Relaxed structures: PbCdSeTe

Biaxial strain was applied to PbCdSeTe in the (10-10) plane. Positive strain is tensile. The atoms and the rest of the lattice relaxed, so that the only stress is the imposed one.

PbCdSeTe (R3m), -2.4% biaxial strain in the (10-10) plane, relaxed in PBE (VASP):
{"group": "Cm", "cell": {"a": 7.784, "b": 4.26, "c": 7.396, "beta": 110.55}, "sites": [["Cd", "2a", 0.261, 0, 0.7609], ["Pb", "2a", 0.2445, 0.5, 0.2322], ["Se", "2a", 0.4839, 0.5, 0.9816], ["Te", "2a", 0.0106, 0.5, 0.5253]]}

PbCdSeTe (R3m), -1.2% biaxial strain in the (10-10) plane, relaxed in PBE (VASP):
{"group": "Cm", "cell": {"a": 7.655, "b": 4.312, "c": 7.455, "beta": 109.89}, "sites": [["Cd", "2a", 0.2435, 0.5, 0.2347], ["Pb", "2a", 0.2557, 0, 0.7658], ["Se", "2a", 0.0101, 0, 0.0224], ["Te", "2a", 0.4907, 0, 0.4771]]}

PbCdSeTe (R3m), +1.2% biaxial strain in the (10-10) plane, relaxed in PBE (VASP):
{"group": "Cm", "cell": {"a": 7.472, "b": 4.417, "c": 7.604, "beta": 109.22}, "sites": [["Cd", "2a", 0.2548, 0, 0.7667], ["Pb", "2a", 0.2457, 0.5, 0.2356], ["Se", "2a", 0.4942, 0.5, 0.976], ["Te", "2a", 0.0053, 0.5, 0.5217]]}

PbCdSeTe (R3m), +2.4% biaxial strain in the (10-10) plane, relaxed in PBE (VASP):
{"group": "Cm", "cell": {"a": 7.384, "b": 4.469, "c": 7.675, "beta": 108.81}, "sites": [["Cd", "2a", 0.2588, 0, 0.7724], ["Pb", "2a", 0.2487, 0.5, 0.2394], ["Se", "2a", 0.4925, 0.5, 0.971], ["Te", "2a", 0.4999, 0, 0.5172]]}

PbCdSeTe (R3m), +2.4% biaxial strain in the (10-10) plane, other dimensions held, relaxed in PBE (VASP):
{"group": "Cm", "cell": {"a": 7.559, "b": 4.469, "c": 7.69, "beta": 109.13}, "sites": [["Cd", "2a", 0.2526, 0, 0.7638], ["Pb", "2a", 0.245, 0.5, 0.2342], ["Se", "2a", 0.4966, 0.5, 0.9785], ["Te", "2a", 0.0058, 0.5, 0.5235]]}
